Relaxed structures: FeSb2

Films of FeSb2 with (010) faces were cut to different thicknesses. Each has the bulk's composition, and bare surfaces. The in-plane lattice was held at the bulk's, and all atoms relaxed.

The (010) surface of FeSb2 (Pnnm), 6.5 Å film, spin-polarized, relaxed in PBE (VASP):
6
Lattice="3.3128 0 0 0 5.7524 0 0 0 18.1445" pbc="T T F"
Sb 0 4.566 6.438
Fe 1.656 2.925 7.526
Sb 0 1.137 8.319
Sb 1.656 4.013 9.825
Fe 0 0.049 10.619
Sb 1.656 1.69 11.706

The (010) surface of FeSb2 (Pnnm), 9.8 Å film, spin-polarized, relaxed in PBE (VASP):
9
Lattice="3.3128 0 0 0 5.7524 0 0 0 21.398" pbc="T T F"
Sb 0 4.532 6.407
Fe 1.656 2.881 7.517
Sb 0 1.07 8.354
Sb 1.656 4.055 9.782
Fe 0 0 10.699
Sb 1.656 1.698 11.616
Sb 0 4.682 13.044
Fe 1.656 2.872 13.881
Sb 0 1.221 14.991

The (010) surface of FeSb2 (Pnnm), 13.0 Å film, spin-polarized, relaxed in PBE (VASP):
12
Lattice="3.3128 0 0 0 5.7524 0 0 0 24.6516" pbc="T T F"
Sb 0 4.572 6.412
Fe 1.656 2.913 7.516
Sb 0 1.104 8.374
Sb 1.656 4.053 9.804
Fe 0 0.013 10.707
Sb 1.656 1.727 11.661
Sb 0 4.603 12.991
Fe 1.656 2.889 13.944
Sb 0 1.176 14.847
Sb 1.656 3.98 16.278
Fe 0 0.037 17.136
Sb 1.656 1.696 18.239

The (010) surface of FeSb2 (Pnnm), 16.3 Å film, spin-polarized, relaxed in PBE (VASP):
15
Lattice="3.3128 0 0 0 5.7524 0 0 0 27.9051" pbc="T T F"
Sb 0 4.562 6.409
Fe 1.656 2.898 7.512
Sb 0 1.088 8.371
Sb 1.656 4.037 9.804
Fe 0 5.749 10.707
Sb 1.656 1.71 11.662
Sb 0 4.614 13.011
Fe 1.656 2.876 13.953
Sb 0 1.138 14.894
Sb 1.656 4.043 16.243
Fe 0 0.003 17.198
Sb 1.656 1.715 18.101
Sb 0 4.665 19.534
Fe 1.656 2.854 20.393
Sb 0 1.191 21.496
